Relaxed structures: Ge5C3

Hydrostatic pressure was applied to Ge5C3. The atoms and the lattice relaxed at each pressure.

Ge5C3 (Amm2), unstable to distortion according to a learned potential, relaxed in LAK (VASP):
{"group": "Amm2", "cell": {"a": 3.486, "b": 7.004, "c": 10.281}, "sites": [["C", "2a", 0, 0, 0.0133], ["C", "2b", 0.5, 0, 0.1076], ["C", "2b", 0.5, 0, 0.6263], ["Ge", "2a", 0, 0, 0.5215], ["Ge", "4d", 0, 0.2241, 0.8898], ["Ge", "4e", 0.5, 0.2497, 0.2258]]}

Ge5C3 (Amm2), at 10 GPa, relaxed in PBE (GPAW):
{"group": "Amm2", "cell": {"a": 3.221, "b": 6.896, "c": 10.143}, "sites": [["C", "2a", 0, 0, 0.0217], ["C", "2b", 0.5, 0, 0.1054], ["C", "2b", 0.5, 0, 0.6269], ["Ge", "2a", 0, 0, 0.5176], ["Ge", "4d", 0, 0.2188, 0.893], ["Ge", "4e", 0.5, 0.2489, 0.2212]]}

Ge5C3 (Amm2), at 15 GPa, relaxed in PBE (GPAW):
{"group": "Amm2", "cell": {"a": 2.743, "b": 6.472, "c": 11.973}, "sites": [["C", "2a", 0, 0, 0.0485], ["C", "2b", 0.5, 0, 0.101], ["C", "2b", 0.5, 0, 0.6222], ["Ge", "2a", 0, 0, 0.5117], ["Ge", "4d", 0, 0.1897, 0.8964], ["Ge", "4e", 0.5, 0.2434, 0.2119]]}

Ge5C3 (Amm2), at 15 GPa, relaxed in PBEsol (VASP):
{"group": "Amm2", "cell": {"a": 2.73, "b": 6.427, "c": 11.89}, "sites": [["C", "2a", 0, 0, 0.048], ["C", "2b", 0.5, 0, 0.1003], ["C", "2b", 0.5, 0, 0.623], ["Ge", "2a", 0, 0, 0.5117], ["Ge", "4d", 0, 0.19, 0.8961], ["Ge", "4e", 0.5, 0.2421, 0.2124]]}

Ge5C3 (Amm2), at 15 GPa, relaxed in LAK (VASP):
{"group": "Amm2", "cell": {"a": 2.791, "b": 6.728, "c": 11.407}, "sites": [["C", "2a", 0, 0, 0.0486], ["C", "2b", 0.5, 0, 0.1098], ["C", "2b", 0.5, 0, 0.6185], ["Ge", "2a", 0, 0, 0.5026], ["Ge", "4d", 0, 0.1884, 0.8977], ["Ge", "4e", 0.5, 0.2468, 0.7126]]}
